Relaxed structures: SiGe

One point defect at a time was put into SiGe: Si vacancy (site 5 of 5); Ge vacancy (next to 2 Ge and 2 Si); Ge vacancy (next to 3 Ge and 1 Si). The perfect cell has 32 atoms. Its lattice was held, and the atoms relaxed.

SiGe (Imm2), relaxed in r2SCAN (VASP):
{"group": "Imm2", "cell": {"a": 7.842, "b": 7.845, "c": 11.091}, "sites": [["Ge", "2a", 0, 0, 0.2531], ["Ge", "2b", 0, 0.5, 0.7499], ["Ge", "4d", 0, 0.2529, 0.1264], ["Ge", "8e", 0.247, 0.25, 0.4985], ["Si", "2a", 0, 0, 0.7497], ["Si", "2b", 0, 0.5, 0.2527], ["Si", "4c", 0.2498, 0.5, 0.8752], ["Si", "4c", 0.2499, 0.5, 0.3723], ["Si", "4d", 0, 0.2473, 0.6262]]}

SiGe (Imm2), relaxed in PBEsol (GPAW):
{"group": "Imm2", "cell": {"a": 7.856, "b": 7.861, "c": 11.112}, "sites": [["Ge", "2a", 0, 0, 0.2531], ["Ge", "2b", 0, 0.5, 0.7498], ["Ge", "4d", 0, 0.2529, 0.1265], ["Ge", "8e", 0.247, 0.2501, 0.4986], ["Si", "2a", 0, 0, 0.7497], ["Si", "2b", 0, 0.5, 0.253], ["Si", "4c", 0.2497, 0.5, 0.8752], ["Si", "4c", 0.25, 0, 0.872], ["Si", "4d", 0, 0.247, 0.6264]]}

SiGe (Imm2), relaxed in LDA (CP2K):
{"group": "Imm2", "cell": {"a": 7.753, "b": 7.755, "c": 10.963}, "sites": [["Ge", "2a", 0, 0, 0.2527], ["Ge", "2b", 0, 0.5, 0.7499], ["Ge", "4d", 0, 0.2525, 0.1263], ["Ge", "8e", 0.2475, 0.2499, 0.4988], ["Si", "2a", 0, 0, 0.7497], ["Si", "2b", 0, 0.5, 0.2524], ["Si", "4c", 0.2499, 0.5, 0.8751], ["Si", "4c", 0.25, 0.5, 0.3726], ["Si", "4d", 0, 0.2476, 0.6261]]}

A neutral Si vacancy (site 5 of 5) in SiGe (Imm2), 32-atom cell, relaxed in r2SCAN (VASP):
{"group": "Pmm2", "cell": {"a": 7.842, "b": 7.845, "c": 11.091}, "sites": [["Ge", "1a", 0, 0, 0.2508], ["Ge", "1b", 0, 0.5, 0.7491], ["Ge", "1c", 0.5, 0, 0.2485], ["Ge", "1d", 0.5, 0.5, 0.7538], ["Ge", "2g", 0, 0.2783, 0.1447], ["Ge", "2h", 0.5, 0.2483, 0.626], ["Ge", "4i", 0.245, 0.252, 0.0025], ["Ge", "4i", 0.2461, 0.2528, 0.4943], ["Si", "1a", 0, 0, 0.7472], ["Si", "1c", 0.5, 0, 0.7558], ["Si", "1d", 0.5, 0.5, 0.2424], ["Si", "2e", 0.2451, 0, 0.8746], ["Si", "2e", 0.2495, 0, 0.3736], ["Si", "2f", 0.2486, 0.5, 0.8762], ["Si", "2f", 0.2544, 0.5, 0.365], ["Si", "2g", 0, 0.2489, 0.6238], ["Si", "2h", 0.5, 0.2509, 0.1223]]}

A neutral Si vacancy (site 5 of 5) in SiGe (Imm2), 32-atom cell, relaxed in PBEsol (GPAW):
{"group": "Pmm2", "cell": {"a": 7.856, "b": 7.861, "c": 11.112}, "sites": [["Ge", "1a", 0, 0, 0.2459], ["Ge", "1b", 0, 0.5, 0.7492], ["Ge", "1c", 0.5, 0, 0.2483], ["Ge", "1d", 0.5, 0.5, 0.7535], ["Ge", "2g", 0, 0.2933, 0.1523], ["Ge", "2h", 0.5, 0.2484, 0.6248], ["Ge", "4i", 0.2421, 0.2527, 0.0043], ["Ge", "4i", 0.2453, 0.2552, 0.4925], ["Si", "1a", 0, 0, 0.7469], ["Si", "1c", 0.5, 0, 0.7567], ["Si", "1d", 0.5, 0.5, 0.2443], ["Si", "2e", 0.2438, 0, 0.8761], ["Si", "2e", 0.2475, 0, 0.3738], ["Si", "2f", 0.2428, 0.5, 0.3575], ["Si", "2f", 0.2487, 0.5, 0.8766], ["Si", "2g", 0, 0.2486, 0.6237], ["Si", "2h", 0.5, 0.2521, 0.1228]]}

A neutral Si vacancy (site 5 of 5) in SiGe (Imm2), 32-atom cell, relaxed in LDA (CP2K):
{"group": "Pmm2", "cell": {"a": 7.753, "b": 7.755, "c": 10.963}, "sites": [["Ge", "1a", 0, 0, 0.2482], ["Ge", "1b", 0, 0.5, 0.7494], ["Ge", "1c", 0.5, 0, 0.2487], ["Ge", "1d", 0.5, 0.5, 0.7533], ["Ge", "2g", 0, 0.2866, 0.1496], ["Ge", "2h", 0.5, 0.2497, 0.6247], ["Ge", "4i", 0.2433, 0.2527, 0.0039], ["Ge", "4i", 0.2456, 0.2546, 0.4931], ["Si", "1a", 0, 0, 0.747], ["Si", "1c", 0.5, 0, 0.7552], ["Si", "1d", 0.5, 0.5, 0.2443], ["Si", "2e", 0.2444, 0, 0.8761], ["Si", "2e", 0.2483, 0, 0.374], ["Si", "2f", 0.2439, 0.5, 0.3592], ["Si", "2f", 0.2487, 0.5, 0.8765], ["Si", "2g", 0, 0.2493, 0.6235], ["Si", "2h", 0.5, 0.2513, 0.1227]]}

A neutral Ge vacancy (next to 2 Ge and 2 Si) in SiGe (Imm2), 32-atom cell, relaxed in r2SCAN (VASP):
{"group": "Pmm2", "cell": {"a": 7.842, "b": 7.845, "c": 11.091}, "sites": [["Ge", "1b", 0, 0.5, 0.7478], ["Ge", "1c", 0.5, 0, 0.2444], ["Ge", "1d", 0.5, 0.5, 0.7541], ["Ge", "2g", 0, 0.2323, 0.1458], ["Ge", "2h", 0.5, 0.2435, 0.6241], ["Ge", "4i", 0.2446, 0.2455, 0.4934], ["Ge", "4i", 0.2457, 0.2476, 0.0034], ["Si", "1a", 0, 0, 0.7494], ["Si", "1b", 0, 0.5, 0.2539], ["Si", "1c", 0.5, 0, 0.754], ["Si", "1d", 0.5, 0.5, 0.249], ["Si", "2e", 0.242, 0, 0.3622], ["Si", "2e", 0.2487, 0, 0.8738], ["Si", "2f", 0.245, 0.5, 0.878], ["Si", "2f", 0.2499, 0.5, 0.3721], ["Si", "2g", 0, 0.2458, 0.6243], ["Si", "2h", 0.5, 0.2541, 0.1236]]}

A neutral Ge vacancy (next to 2 Ge and 2 Si) in SiGe (Imm2), 32-atom cell, relaxed in PBEsol (GPAW):
{"group": "Pmm2", "cell": {"a": 7.856, "b": 7.861, "c": 11.112}, "sites": [["Ge", "1b", 0, 0.5, 0.7472], ["Ge", "1c", 0.5, 0, 0.2465], ["Ge", "1d", 0.5, 0.5, 0.7538], ["Ge", "2g", 0, 0.2212, 0.1533], ["Ge", "2h", 0.5, 0.2421, 0.6228], ["Ge", "4i", 0.2431, 0.2465, 0.0053], ["Ge", "4i", 0.2437, 0.2425, 0.4912], ["Si", "1a", 0, 0, 0.7494], ["Si", "1b", 0, 0.5, 0.2526], ["Si", "1c", 0.5, 0, 0.7546], ["Si", "1d", 0.5, 0.5, 0.249], ["Si", "2e", 0.2298, 0, 0.3539], ["Si", "2e", 0.2483, 0, 0.8741], ["Si", "2f", 0.2436, 0.5, 0.8797], ["Si", "2f", 0.2492, 0.5, 0.3723], ["Si", "2g", 0, 0.2452, 0.6238], ["Si", "2h", 0.5, 0.2535, 0.1241]]}

A neutral Ge vacancy (next to 2 Ge and 2 Si) in SiGe (Imm2), 32-atom cell, relaxed in LDA (CP2K):
{"group": "Pmm2", "cell": {"a": 7.753, "b": 7.755, "c": 10.963}, "sites": [["Ge", "1b", 0, 0.5, 0.7477], ["Ge", "1c", 0.5, 0, 0.2463], ["Ge", "1d", 0.5, 0.5, 0.7537], ["Ge", "2g", 0, 0.2252, 0.1499], ["Ge", "2h", 0.5, 0.2427, 0.623], ["Ge", "4i", 0.2442, 0.2469, 0.0048], ["Ge", "4i", 0.2444, 0.2434, 0.4923], ["Si", "1a", 0, 0, 0.7494], ["Si", "1b", 0, 0.5, 0.2529], ["Si", "1c", 0.5, 0, 0.7539], ["Si", "1d", 0.5, 0.5, 0.2492], ["Si", "2e", 0.2328, 0, 0.3563], ["Si", "2e", 0.2485, 0, 0.8744], ["Si", "2f", 0.244, 0.5, 0.879], ["Si", "2f", 0.2495, 0.5, 0.3728], ["Si", "2g", 0, 0.246, 0.6237], ["Si", "2h", 0.5, 0.253, 0.1238]]}

A neutral Ge vacancy (next to 3 Ge and 1 Si) in SiGe (Imm2), 32-atom cell, relaxed in r2SCAN (VASP):
31
Lattice="-7.8422 0 0 0 -7.8449 0 0 0 11.0912" pbc="T T T"
Ge -5.937 -1.93 0.127
Ge -1.906 -1.93 0.127
Si -3.921 -5.861 1.4
Ge 0 -5.867 1.363
Si -3.921 -1.973 1.438
Ge 0 -0.163 2.599
Ge -3.921 -7.836 2.791
Si -3.921 -3.925 2.777
Si 0 -3.93 2.753
Si -5.902 -3.915 4.101
Si -1.941 -3.915 4.101
Si -5.934 -0.026 4.094
Si -1.908 -0.026 4.094
Ge -5.934 -5.901 5.505
Ge -1.908 -5.901 5.505
Ge -5.915 -1.958 5.516
Ge -1.928 -1.958 5.516
Ge -3.921 -5.91 6.942
Ge -3.921 -1.927 6.934
Si 0 -1.935 6.948
Si 0 -5.901 6.958
Ge 0 -3.908 8.335
Si 0 -0.002 8.332
Ge -3.921 -3.887 8.375
Si -3.921 -0.015 8.368
Si -5.89 -0.018 9.712
Si -1.952 -0.018 9.712
Si -5.899 -3.863 9.758
Si -1.943 -3.863 9.758
Ge -5.85 -5.867 11.059
Ge -1.992 -5.867 11.059

A neutral Ge vacancy (next to 3 Ge and 1 Si) in SiGe (Imm2), 32-atom cell, relaxed in PBEsol (GPAW):
31
Lattice="-7.8564 0 0 0 -7.861 0 0 0 11.1119" pbc="T T T"
Ge -6.028 -1.927 0.192
Ge -1.829 -1.927 0.192
Si -3.928 -5.871 1.404
Ge 0 -5.886 1.397
Si -3.928 -1.98 1.425
Ge 0 -0.264 2.519
Si 0 -3.854 2.694
Ge -3.928 -7.858 2.796
Si -3.928 -3.928 2.781
Si -5.926 -3.919 4.09
Si -1.93 -3.919 4.09
Si -5.966 -0.036 4.079
Si -1.89 -0.036 4.079
Ge -5.954 -5.914 5.5
Ge -1.903 -5.914 5.5
Ge -5.926 -1.964 5.52
Ge -1.931 -1.964 5.52
Ge -3.928 -1.928 6.947
Ge -3.928 -5.922 6.958
Si 0 -5.914 6.973
Si 0 -1.936 6.962
Ge -3.928 -3.884 8.409
Ge 0 -3.914 8.353
Si -3.928 -0.021 8.402
Si 0 -0.001 8.35
Si -5.91 -0.028 9.744
Si -1.946 -0.028 9.744
Si -5.922 -3.854 9.798
Si -1.935 -3.854 9.798
Ge -5.87 -5.88 11.084
Ge -1.987 -5.88 11.084

A neutral Ge vacancy (next to 3 Ge and 1 Si) in SiGe (Imm2), 32-atom cell, relaxed in LDA (CP2K):
31
Lattice="-7.7528 0 0 0 -7.7554 0 0 0 10.9632" pbc="T T T"
Ge -5.932 -1.914 0.176
Ge -1.82 -1.914 0.176
Si -3.876 -5.797 1.381
Ge 0 -5.802 1.363
Si -3.876 -1.95 1.407
Ge 0 -0.21 2.523
Si -3.876 -3.877 2.744
Si 0 -3.806 2.651
Ge -3.876 -7.752 2.758
Si -5.848 -3.865 4.04
Si -1.904 -3.865 4.04
Si -5.876 -0.029 4.036
Si -1.877 -0.029 4.036
Ge -5.87 -5.83 5.434
Ge -1.883 -5.83 5.434
Ge -5.844 -1.936 5.45
Ge -1.909 -1.936 5.45
Ge -3.876 -5.839 6.865
Si 0 -5.831 6.876
Ge -3.876 -1.908 6.851
Si 0 -1.916 6.864
Ge 0 -3.863 8.241
Si 0 -0.003 8.238
Ge -3.876 -3.833 8.287
Si -3.876 -0.023 8.28
Si -5.831 -0.032 9.618
Si -1.922 -0.032 9.618
Si -5.839 -3.813 9.659
Si -1.913 -3.813 9.659
Ge -5.793 -5.804 10.935
Ge -1.96 -5.804 10.935
